Relaxed structures: Mo4Te3S5

The amount of Sc in Mo4Te3S5 was varied, by putting it in place of one Mo atom (next to 4 S and 2 Te) in cells of 24 and 12 atoms. In each cell the atoms and the lattice relaxed.

Sc substituting for Mo (next to 4 S and 2 Te) in Mo4Te3S5 (Cm), 12.5% Sc, spin-polarized, relaxed in r2SCAN+D3(BJ) (VASP):
24
Lattice="6.6595 -0.0356 0.1915 -3.3607 5.7492 -0.1915 -2.9524 -0.2 13.1253" pbc="T T T"
S -1.763 4.825 1.451
S -0.016 1.829 1.645
S 1.705 4.81 1.646
S 3.326 1.886 1.713
Sc -0.081 3.854 2.977
Mo 1.642 0.939 3.183
Mo 3.306 3.817 3.183
Mo 4.903 0.978 3.283
S -1.787 4.839 4.52
S 3.24 1.936 4.702
Te -0.09 1.87 5.159
Te 1.635 4.856 5.158
Te -2.88 3.569 7.887
Te 2.131 0.676 8.078
S -1.223 0.708 8.503
S 0.431 3.562 8.494
Mo -4.596 4.559 9.77
Mo -2.929 1.693 9.867
Mo -1.276 4.548 9.863
Mo 0.416 1.666 9.96
S -2.981 3.629 11.282
S 2.028 0.734 11.474
Te -1.317 0.762 11.853
Te 0.333 3.618 11.852

Sc substituting for Mo (next to 4 S and 2 Te) in Mo4Te3S5 (Cm), 12.5% Sc, spin-polarized, relaxed in PBE+D3(BJ) (VASP):
24
Lattice="6.5828 -0.0331 0.1719 -3.3201 5.6845 -0.1724 -2.9483 -0.1826 12.8228" pbc="T T T"
S -1.722 4.761 1.382
S -0.009 1.815 1.547
S 1.686 4.751 1.547
S 3.284 1.869 1.624
Sc -0.067 3.805 2.926
Mo 1.625 0.925 3.108
Mo 3.274 3.778 3.108
Mo 4.849 0.969 3.188
S -1.75 4.777 4.488
S 3.208 1.914 4.636
Te -0.086 1.855 5.106
Te 1.614 4.798 5.104
Te -2.884 3.549 7.634
Te 2.068 0.689 7.804
S 0.392 3.541 8.24
S -1.247 0.72 8.251
Mo -4.572 4.524 9.549
Mo -2.934 1.694 9.647
Mo -1.296 4.515 9.64
Mo 0.382 1.663 9.718
S -2.975 3.605 11.086
S 1.974 0.741 11.26
Te -1.337 0.772 11.639
Te 0.297 3.596 11.639

Sc substituting for Mo (next to 4 S and 2 Te) in Mo4Te3S5 (Cm), 25% Sc, relaxed in r2SCAN+D3(BJ) (VASP):
12
Lattice="-1.6497 -2.8574 0 5.1029 -2.9462 0.2293 -1.2672 2.6365 13.1528" pbc="T T T"
S 1.592 -0.919 1.697
S 3.469 -3.908 1.806
Mo -0.046 -1.878 3.179
Sc 3.368 -1.945 3.228
S 1.544 -0.891 4.702
Te 3.391 -3.863 5.491
Te 0.61 -2.257 8.136
S -1.14 0.658 8.549
Mo -1.139 -1.247 10.001
Mo 2.225 -1.285 10.116
S 0.492 -2.189 11.509
Te -1.251 0.722 11.878

Sc substituting for Mo (next to 4 S and 2 Te) in Mo4Te3S5 (Cm), 25% Sc, relaxed in PBE+D3(BJ) (VASP):
12
Lattice="-1.631 -2.825 0 5.0349 -2.9069 0.2182 -1.2603 2.611 12.8662" pbc="T T T"
S 1.589 -0.918 1.616
S 3.427 -3.862 1.698
Mo -0.046 -1.857 3.108
Sc 3.339 -1.928 3.156
S 1.54 -0.889 4.645
Te 3.35 -3.817 5.433
Te 0.576 -2.216 7.878
S -1.146 0.662 8.311
Mo -1.142 -1.224 9.774
Mo 2.17 -1.253 9.894
S 0.463 -2.151 11.316
Te -1.26 0.727 11.679
